Relaxed structures: InAlAsSb

One point defect at a time was put into InAlAsSb: In-on-As antisite (next to 1 Al and 3 In); As-on-Sb antisite (next to 4 In). The perfect cell has 32 atoms. Its lattice was held, and the atoms relaxed.

InAlAsSb (P3m1), relaxed in r2SCAN:
{"group": "P3m1", "cell": {"a": 4.321, "c": 14.258}, "sites": [["Al", "1a", 0, 0, 0.7553], ["Al", "1c", "2/3", "1/3", 0.9795], ["As", "1a", 0, 0, 0.5825], ["As", "1c", "2/3", "1/3", 0.8055], ["In", "1a", 0, 0, 0.2417], ["In", "1c", "2/3", "1/3", 0.5195], ["Sb", "1a", 0, 0, 0.0442], ["Sb", "1c", "2/3", "1/3", 0.3217]]}

InAlAsSb (P3m1), relaxed in PBEsol:
{"group": "P3m1", "cell": {"a": 4.308, "c": 14.196}, "sites": [["Al", "1a", 0, 0, 0.2437], ["Al", "1c", "2/3", "1/3", 0.0208], ["As", "1a", 0, 0, 0.4176], ["As", "1c", "2/3", "1/3", 0.1953], ["In", "1a", 0, 0, 0.7588], ["In", "1c", "2/3", "1/3", 0.4799], ["Sb", "1a", 0, 0, 0.956], ["Sb", "1c", "2/3", "1/3", 0.6781]]}

A neutral In-on-As antisite (next to 1 Al and 3 In) in InAlAsSb (P3m1), 32-atom cell, relaxed in r2SCAN:
{"group": "P3m1", "cell": {"a": 8.642, "c": 14.258}, "sites": [["Al", "1a", 0, 0, 0.2304], ["Al", "1b", "1/3", "2/3", 0.0257], ["Al", "3d", 0.3359, 0.1679, 0.0177], ["Al", "3d", 0.5017, 0.0035, 0.2437], ["As", "1b", "1/3", "2/3", 0.1984], ["As", "3d", 0.3384, 0.1692, 0.1897], ["As", "3d", 0.5021, 0.0042, 0.4176], ["In", "1a", 0, 0, 0.4097], ["In", "1a", 0, 0, 0.7578], ["In", "1b", "1/3", "2/3", 0.473], ["In", "3d", 0.0092, 0.5046, 0.7624], ["In", "3d", 0.3388, 0.1694, 0.4881], ["Sb", "1a", 0, 0, 0.9551], ["Sb", "1b", "1/3", "2/3", 0.672], ["Sb", "3d", 0.0044, 0.5022, 0.9569], ["Sb", "3d", 0.3408, 0.1704, 0.6835]]}

A neutral In-on-As antisite (next to 1 Al and 3 In) in InAlAsSb (P3m1), 32-atom cell, relaxed in PBEsol:
{"group": "P3m1", "cell": {"a": 8.617, "c": 14.196}, "sites": [["Al", "1a", 0, 0, 0.2275], ["Al", "1b", "1/3", "2/3", 0.027], ["Al", "3d", 0.3362, 0.1681, 0.0178], ["Al", "3d", 0.5017, 0.0035, 0.2431], ["As", "1b", "1/3", "2/3", 0.2002], ["As", "3d", 0.3385, 0.1693, 0.1903], ["As", "3d", 0.5026, 0.0052, 0.418], ["In", "1a", 0, 0, 0.4075], ["In", "1a", 0, 0, 0.7583], ["In", "1b", "1/3", "2/3", 0.471], ["In", "3d", 0.0108, 0.5054, 0.7629], ["In", "3d", 0.3374, 0.1687, 0.4881], ["Sb", "1a", 0, 0, 0.9556], ["Sb", "1b", "1/3", "2/3", 0.6704], ["Sb", "3d", 0.0051, 0.5026, 0.9572], ["Sb", "3d", 0.3414, 0.1707, 0.6837]]}

A neutral As-on-Sb antisite (next to 4 In) in InAlAsSb (P3m1), 32-atom cell, relaxed in r2SCAN:
{"group": "P3m1", "cell": {"a": 8.642, "c": 14.258}, "sites": [["Al", "1a", 0, 0, 0.021], ["Al", "1c", "2/3", "1/3", 0.2435], ["Al", "3d", 0.0018, 0.5009, 0.0193], ["Al", "3d", 0.1661, 0.3321, 0.2464], ["As", "1a", 0, 0, 0.1951], ["As", "1a", 0, 0, 0.68], ["As", "1c", "2/3", "1/3", 0.4163], ["As", "3d", 0.0014, 0.5007, 0.1943], ["As", "3d", 0.1652, 0.3304, 0.4201], ["In", "1a", 0, 0, 0.4907], ["In", "1c", "2/3", "1/3", 0.7592], ["In", "3d", 0.1604, 0.3209, 0.7538], ["In", "3d", 0.5004, 0.0008, 0.4806], ["Sb", "1c", "2/3", "1/3", 0.9569], ["Sb", "3d", 0.1657, 0.3313, 0.9532], ["Sb", "3d", 0.5002, 0.0003, 0.6784]]}

A neutral As-on-Sb antisite (next to 4 In) in InAlAsSb (P3m1), 32-atom cell, relaxed in PBEsol:
{"group": "P3m1", "cell": {"a": 8.617, "c": 14.196}, "sites": [["Al", "1a", 0, 0, 0.0214], ["Al", "1c", "2/3", "1/3", 0.2425], ["Al", "3d", 0.0018, 0.5009, 0.0194], ["Al", "3d", 0.1661, 0.3322, 0.2456], ["As", "1a", 0, 0, 0.1958], ["As", "1a", 0, 0, 0.68], ["As", "1c", "2/3", "1/3", 0.4164], ["As", "3d", 0.0015, 0.5007, 0.1948], ["As", "3d", 0.1651, 0.3303, 0.4204], ["In", "1a", 0, 0, 0.4905], ["In", "1c", "2/3", "1/3", 0.7592], ["In", "3d", 0.1603, 0.3205, 0.7543], ["In", "3d", 0.5004, 0.0007, 0.4802], ["Sb", "1c", "2/3", "1/3", 0.9566], ["Sb", "3d", 0.0001, 0.5, 0.6783], ["Sb", "3d", 0.1656, 0.3312, 0.9532]]}
